PbTi2ZrO6 (P4/mmm)

This crystal was built from PbTi2SnO6 (P4/mmm; itself made from PbTiO3 by substitution) by replacing Sn by Zr.

How was it computed?
GPAW relaxed the cell in PBEsol, with GPAW's PBE PAW data sets, plane waves to 800 eV, Gaussian smearing of 0.1 eV. A copy was also relaxed with the machine-learned potential SevenNet-0.

Computing times, on virtual CPUs of a shared server
Method | k-points | One run
PBEsol (GPAW) | 8×8×4 | 2.7 min on 4 CPUs
SevenNet-0 | n/a | under 1 s on 1 CPU
One run is the wall time to compute the 10-atom cell from scratch, at fixed geometry with those k-points, plus any analysis of its bands, orbitals and charges, which differs between methods.

A machine-learned potential finds that this structure, once disturbed, distorts and gains at least 229 meV per atom. The density of states is a broadened average over interpolated bands, and can be 20% or more from the value at the Fermi level itself.

Where are the atoms?
The crystal is tetragonal (P4/mmm). Its primitive cell in extended XYZ format, in Å:
10
Lattice="3.7527 0 0 0 3.7527 0 0 0 8.0986" pbc="T T T"
O 1.876 0 1.495
O 1.876 1.876 0
O 0 1.876 1.495
O 1.876 0 6.603
O 1.876 1.876 4.049
O 0 1.876 6.603
Ti 1.876 1.876 1.985
Ti 1.876 1.876 6.113
Zr 0 0 0
Pb 0 0 4.049

What does the calculation predict?
Property | PBEsol | SevenNet-0
Formation energy (eV/atom) | −2.459 | −2.448
Volume per atom (Å³) | 11.40 | 12.02
Density of states at E_F (states/eV per atom) | 0.32 | n/a

It has no band gap in PBEsol.

What is known of its stability?
At 0 K, SevenNet-0 finds it unstable, with imaginary vibration at the zone centre (down to 204i cm⁻¹).